Orthorhombic Gd2Pt6Al2P from first principles

The starting structure is that of Ce2Pt8P (Amm2), with Ce replaced by Gd, and the Pt on one of its sites replaced by Al.

Method
VASP relaxed the atoms and the lattice in PBE+U, with PBE PAW potentials (Al, P, Gd, Pt), a 520 eV cutoff, Gaussian smearing of 0.1 eV, U = 6 eV on Gd f and 4×4×3 k-points along the computed cell's own vectors. The spins are collinear and spin–orbit coupling is left out, so no moment has an orbital part. An atom's moment is the part within a sphere round it, so the atoms' moments needn't add up to the cell's. In a test, a search of spin orders like the one below ended with antiparallel spins for three in four known antiferromagnets, and with parallel ones for seven in eight ferromagnets.

Computing times, on virtual CPUs of a shared Intel Xeon server
Method | k-points | Work | Runs | Total CPU time
PBE+U (VASP) | 4×4×3 | 1 cell of 22 atoms, relaxed | 9 | 20 h
A total includes any relaxation, mostly from another method's geometry, and further runs for band edges, spin states, other properties or references, whose cells and meshes can differ.

The PBE+U formation energy is against the pure elements, each relaxed by the same method, and has no fitted corrections. In a test on known compounds, such values lay typically 0.05 eV per atom from measured enthalpies, and over 0.18 in one case of ten. It doesn't show whether the crystal is stable against other compounds.

Structure
The crystal is orthorhombic (Amm2). Its 22-atom cell in fractional coordinates:
a, b, c = 6.816, 6.816, 9.374 Å; α, β, γ = 103.96°, 76.04°, 109.08°
Al 0.3474 0.1526 0.5948
Al 0.6448 0.8552 0.4052
Al 0.8474 0.6526 0.5948
Al 0.1448 0.3552 0.4052
P 0.1162 0.8838 0
P 0.6162 0.3838 0
Gd 0.5531 0.9469 0.7715
Gd 0.4389 0.0611 0.2285
Gd 0.0531 0.4469 0.7715
Gd 0.9389 0.5611 0.2285
Pt 0.054 0.946 0.7741
Pt 0.4411 0.5589 0.2259
Pt 0.2462 0.7538 0.4981
Pt 0.4952 0.5048 0.5019
Pt 0.2498 0.2502 0
Pt 0.3201 0.6799 0
Pt 0.554 0.446 0.7741
Pt 0.9411 0.0589 0.2259
Pt 0.7462 0.2538 0.4981
Pt 0.9952 0.0048 0.5019
Pt 0.7498 0.7502 0
Pt 0.8201 0.1799 0

Spin moments in μB, in the same order of atoms:
PBE+U: 0.00 0.00 0.00 0.00 0.00 0.00 6.90 −6.90 −6.90 6.90 0.00 0.00 0.00 0.00 0.00 0.00 0.00 0.00 0.00 0.00 0.00 0.00

Results
Net spin moment of the 22-atom cell: PBE+U gives 0.00 μB
Formation energy: PBE+U gives −1.065 eV/atom
Volume: PBE+U gives 17.87 Å³ per atom

In PBE+U the state given has antiparallel spins that cancel, and no gap or one of under 0.1 eV. Its spins started with sizes of 7 μB on Gd. The cell was doubled to hold this order. The crystal was first relaxed from a start with parallel spins, and two other patterns of signs were then tried at that geometry. The lower lay 1 meV per atom of Gd below the first state, so it was relaxed in its turn and is the one given. The first had parallel spins, with a net moment of 28.33 μB for this cell. So small a difference leaves the true order open. The relaxation kept the symmetry of the atoms and their starting spins. Any distortions of under 0.02 Å were then averaged out.